Relaxed structures: Cd2ZnSeTe2

In Cd2ZnSeTe2, one Se atom in 6 (next to 3 Cd and 1 Zn) was replaced by Cl, Br or Sb. All runs used one cell of 36 atoms, in which the atoms and the lattice relaxed.

Cl substituting for Se (next to 3 Cd and 1 Zn) in Cd2ZnSeTe2 (P3m1), 1 in 6, spin-polarized, relaxed in r2SCAN:
{"group": "P31m", "cell": {"a": 7.705, "c": 21.81}, "sites": [["Cd", "1a", 0, 0, 0.5054], ["Cd", "2b", "1/3", "2/3", 0.505], ["Cd", "3c", 0, 0.3332, 0.3255], ["Cd", "3c", 0, 0.3503, 0.8437], ["Cd", "3c", 0, 0.6676, 0.1459], ["Cl", "1a", 0, 0, 0.8838], ["Se", "2b", "1/3", "2/3", 0.8854], ["Se", "3c", 0, 0.67, 0.024], ["Te", "1a", 0, 0, 0.3763], ["Te", "2b", "1/3", "2/3", 0.3761], ["Te", "3c", 0, 0.3308, 0.7146], ["Te", "3c", 0, 0.3341, 0.1965], ["Te", "3c", 0, 0.6663, 0.5558], ["Zn", "1a", 0, 0, 0.0044], ["Zn", "2b", "1/3", "2/3", 0.9993], ["Zn", "3c", 0, 0.6643, 0.6768]]}

Cl substituting for Se (next to 3 Cd and 1 Zn) in Cd2ZnSeTe2 (P3m1), 1 in 6, spin-polarized, relaxed in PBEsol:
{"group": "P31m", "cell": {"a": 7.644, "c": 21.554}, "sites": [["Cd", "1a", 0, 0, 0.4941], ["Cd", "2b", "1/3", "2/3", 0.4947], ["Cd", "3c", 0, 0.3319, 0.8537], ["Cd", "3c", 0, 0.649, 0.1572], ["Cd", "3c", 0, 0.6669, 0.6741], ["Cl", "1a", 0, 0, 0.1166], ["Se", "2b", "1/3", "2/3", 0.1149], ["Se", "3c", 0, 0.3305, 0.9762], ["Te", "1a", 0, 0, 0.6236], ["Te", "2b", "1/3", "2/3", 0.6239], ["Te", "3c", 0, 0.3338, 0.444], ["Te", "3c", 0, 0.6656, 0.8035], ["Te", "3c", 0, 0.6697, 0.2861], ["Zn", "1a", 0, 0, 0.9968], ["Zn", "2b", "1/3", "2/3", 0.0004], ["Zn", "3c", 0, 0.3363, 0.3223]]}

Br substituting for Se (next to 3 Cd and 1 Zn) in Cd2ZnSeTe2 (P3m1), 1 in 6, spin-polarized, relaxed in r2SCAN:
{"group": "P31m", "cell": {"a": 7.725, "c": 21.821}, "sites": [["Br", "1a", 0, 0, 0.1185], ["Cd", "1a", 0, 0, 0.4948], ["Cd", "2b", "1/3", "2/3", 0.4947], ["Cd", "3c", 0, 0.3334, 0.853], ["Cd", "3c", 0, 0.6392, 0.1587], ["Cd", "3c", 0, 0.6665, 0.6739], ["Se", "2b", "1/3", "2/3", 0.1143], ["Se", "3c", 0, 0.3308, 0.975], ["Te", "1a", 0, 0, 0.6238], ["Te", "2b", "1/3", "2/3", 0.6237], ["Te", "3c", 0, 0.3333, 0.4446], ["Te", "3c", 0, 0.6665, 0.803], ["Te", "3c", 0, 0.6682, 0.287], ["Zn", "1a", 0, 0, 0.9919], ["Zn", "2b", "1/3", "2/3", 0.9998], ["Zn", "3c", 0, 0.3354, 0.3235]]}

Br substituting for Se (next to 3 Cd and 1 Zn) in Cd2ZnSeTe2 (P3m1), 1 in 6, spin-polarized, relaxed in PBEsol:
{"group": "P31m", "cell": {"a": 7.657, "c": 21.602}, "sites": [["Br", "1a", 0, 0, 0.1186], ["Cd", "1a", 0, 0, 0.4948], ["Cd", "2b", "1/3", "2/3", 0.4947], ["Cd", "3c", 0, 0.3331, 0.8527], ["Cd", "3c", 0, 0.6401, 0.1589], ["Cd", "3c", 0, 0.6665, 0.6737], ["Se", "2b", "1/3", "2/3", 0.1144], ["Se", "3c", 0, 0.3313, 0.975], ["Te", "1a", 0, 0, 0.6239], ["Te", "2b", "1/3", "2/3", 0.6238], ["Te", "3c", 0, 0.3333, 0.4447], ["Te", "3c", 0, 0.6663, 0.8029], ["Te", "3c", 0, 0.6685, 0.2873], ["Zn", "1a", 0, 0, 0.9925], ["Zn", "2b", "1/3", "2/3", 0.9994], ["Zn", "3c", 0, 0.3356, 0.3232]]}

Sb substituting for Se (next to 3 Cd and 1 Zn) in Cd2ZnSeTe2 (P3m1), 1 in 6, spin-polarized, relaxed in r2SCAN:
{"group": "P31m", "cell": {"a": 7.696, "c": 21.888}, "sites": [["Cd", "1a", 0, 0, 0.5046], ["Cd", "2b", "1/3", "2/3", 0.5058], ["Cd", "3c", 0, 0.334, 0.3259], ["Cd", "3c", 0, 0.342, 0.8453], ["Cd", "3c", 0, 0.6639, 0.1464], ["Sb", "1a", 0, 0, 0.8812], ["Se", "2b", "1/3", "2/3", 0.8836], ["Se", "3c", 0, 0.6618, 0.0263], ["Te", "1a", 0, 0, 0.3764], ["Te", "2b", "1/3", "2/3", 0.377], ["Te", "3c", 0, 0.3312, 0.1978], ["Te", "3c", 0, 0.3362, 0.7138], ["Te", "3c", 0, 0.6677, 0.5556], ["Zn", "1a", 0, 0, 0.9992], ["Zn", "2b", "1/3", "2/3", 0.9956], ["Zn", "3c", 0, 0.6689, 0.677]]}

Sb substituting for Se (next to 3 Cd and 1 Zn) in Cd2ZnSeTe2 (P3m1), 1 in 6, spin-polarized, relaxed in PBEsol:
{"group": "P31m", "cell": {"a": 7.619, "c": 21.708}, "sites": [["Cd", "1a", 0, 0, 0.5044], ["Cd", "2b", "1/3", "2/3", 0.5057], ["Cd", "3c", 0, 0.3339, 0.3258], ["Cd", "3c", 0, 0.3424, 0.8448], ["Cd", "3c", 0, 0.6633, 0.1463], ["Sb", "1a", 0, 0, 0.8814], ["Se", "2b", "1/3", "2/3", 0.8836], ["Se", "3c", 0, 0.6614, 0.0263], ["Te", "1a", 0, 0, 0.3764], ["Te", "2b", "1/3", "2/3", 0.3771], ["Te", "3c", 0, 0.3307, 0.1981], ["Te", "3c", 0, 0.3363, 0.7137], ["Te", "3c", 0, 0.6678, 0.5555], ["Zn", "1a", 0, 0, 0.9992], ["Zn", "2b", "1/3", "2/3", 0.9965], ["Zn", "3c", 0, 0.669, 0.677]]}
